Relaxed structures: ZnSe

In ZnSe, a fraction x of the Se atoms was replaced by S. Every composition used one cell of 6 atoms with 3 of these sites, and the atoms and the lattice relaxed.

ZnSe (I-4m2), relaxed in r2SCAN (VASP):
{"group": "I-4m2", "cell": {"a": 4.007, "c": 5.661}, "sites": [["Se", "2c", 0, 0.5, 0.25], ["Zn", "2b", 0, 0, 0.5]]}

ZnSe (started in I-4m2), relaxed in PBE (VASP):
{"group": "Imm2", "cell": {"a": 4.057, "b": 4.058, "c": 5.734}, "sites": [["Se", "2b", 0, 0.5, 0.25], ["Zn", "2a", 0, 0, 0]]}

ZnSe (I-4m2), relaxed in BLYP (SIESTA):
{"group": "I-4m2", "cell": {"a": 4.155, "c": 5.874}, "sites": [["Se", "2d", 0, 0.5, 0.75], ["Zn", "2a", 0, 0, 0]]}

Zn3Se2S (Imm2), relaxed in BLYP (SIESTA):
{"group": "Imm2", "cell": {"a": 4.081, "b": 12.249, "c": 5.767}, "sites": [["S", "2b", 0, 0.5, 0.7479], ["Se", "4d", 0, 0.1659, 0.7511], ["Zn", "2a", 0, 0, 0.0144], ["Zn", "4d", 0, 0.3402, 0.9928]]}

Zn3SeS2 (Imm2), relaxed in PBE (VASP):
{"group": "Imm2", "cell": {"a": 3.918, "b": 11.759, "c": 5.541}, "sites": [["S", "4d", 0, 0.1679, 0.2506], ["Se", "2b", 0, 0.5, 0.2483], ["Zn", "2a", 0, 0, 0.0166], ["Zn", "4d", 0, 0.3273, 0.9919]]}

Zn3SeS2 (Imm2), relaxed in BLYP (SIESTA):
{"group": "Imm2", "cell": {"a": 4.01, "b": 12.028, "c": 5.672}, "sites": [["S", "4d", 0, 0.1678, 0.2508], ["Se", "2b", 0, 0.5, 0.248], ["Zn", "2a", 0, 0, 0.0159], ["Zn", "4d", 0, 0.3267, 0.9923]]}

ZnS (Imm2), relaxed in r2SCAN (VASP):
{"group": "Imm2", "cell": {"a": 3.806, "b": 3.807, "c": 5.394}, "sites": [["S", "2b", 0, 0.5, 0.2499], ["Zn", "2a", 0, 0, 0.0001]]}

ZnS (started in Imm2), relaxed in PBE (VASP):
{"group": "F-43m", "cell": {"a": 5.445}, "sites": [["S", "4c", 0.25, 0.25, 0.25], ["Zn", "4a", 0, 0, 0]]}

ZnS (started in Imm2), relaxed in BLYP (SIESTA):
{"group": "I-4m2", "cell": {"a": 3.938, "c": 5.569}, "sites": [["S", "2d", 0, 0.5, 0.75], ["Zn", "2a", 0, 0, 0]]}
